Cr3OsS4 (P-1)

Cr3OsS4 was derived from Mo3FeS4 (P-1) by replacing Mo by W, then replacing Fe by Os, then replacing W by Cr.

Structure relaxed by r2SCAN in our DFT code. Relaxed separately: the hybrid HISS (our DFT code) and PBEsol (our DFT code).

Computing times, on virtual CPUs of a shared AMD EPYC server
Method | k-points | One run
r2SCAN (our DFT code) | 5×5×5 | 2.1 min on 1 CPU
PBEsol (our DFT code) | 5×5×5 | 78 s on 1 CPU
r2SCAN+rVV10 (VASP) | 5×5×5 | not given
TASK (VASP) | 5×5×5 | not given
HSE06 (our DFT code) | 5×5×5 | 98 s on 6 CPUs
HISS (our DFT code) | 5×5×5 | 3.1 min on 6 CPUs
PBEsol+DMFT (w2dynamics) | 6×6×6 | not given
One run is the wall time to compute the 16-atom cell from scratch, at fixed geometry with those k-points, plus any analysis of its bands, orbitals and charges, which differs between methods. DMFT's k-points and times are for primitive cells, which can have fewer atoms, and one run covers its bands and all the iterations of its loop.

The properties listed below are for a state with no moment on Cr. The formation energy's elemental references include the S8 molecule. HISS tends to make a metal's bands too wide and its moments too large, so a GGA is often nearer to measurement. HISS is a doubly range-separated hybrid on PBE, with exact exchange only at middle range. The density of states is a broadened average over interpolated bands, and can be 20% or more from the value at the Fermi level itself.

data_Cr3OsS4
_symmetry_space_group_name_H-M 'P-1'
_symmetry_Int_Tables_number 2
_cell_length_a 6.08
_cell_length_b 6.114
_cell_length_c 6.14
_cell_angle_alpha 99.58
_cell_angle_beta 98.2
_cell_angle_gamma 90.68
loop_
_atom_site_label
_atom_site_fract_x
_atom_site_fract_y
_atom_site_fract_z
S1 0.8491 0.1086 0.3012
S2 0.1967 0.7328 0.1585
S3 0.2661 0.3858 0.6447
S4 0.3657 0.228 0.1376
Os1 0.029 0.4006 0.1866
Cr1 0.219 0.0562 0.401
Cr2 0.5867 0.2798 0.4726
Cr3 0.4601 0.1052 0.7852

Property | Method and value
Formation energy (eV/atom) | r2SCAN gives −0.366, PBEsol gives −0.504
Volume per atom (Å³) | r2SCAN gives 13.91, HISS gives 13.79, PBEsol gives 13.44
Bulk modulus (GPa) | r2SCAN gives 152, PBEsol gives 180
Density of states within 0.4 eV of E_F (states/eV per atom) | r2SCAN gives 0.49, HISS gives 0.16, PBEsol gives 0.51

It has no band gap in r2SCAN, and the states at the Fermi level are mainly Cr d and Os d. It has none in HISS either. The hybrid HSE06 in our DFT code disagrees on the formation energy, giving −0.043 eV/atom. Dynamical mean-field theory (PBEsol+DMFT in w2dynamics; U = 4.5 eV and J = 0.7 eV on Cr d; a static U of 3 eV on S p) describes the paramagnet at 600 K. Such results depend on U and J, and some true Mott insulators stay metals. The paramagnet is a Fermi liquid. It has a mass enhancement of 1.2 and no large unscreened d moment.

At 0 K, PBEsol finds no imaginary vibration at the zone centre.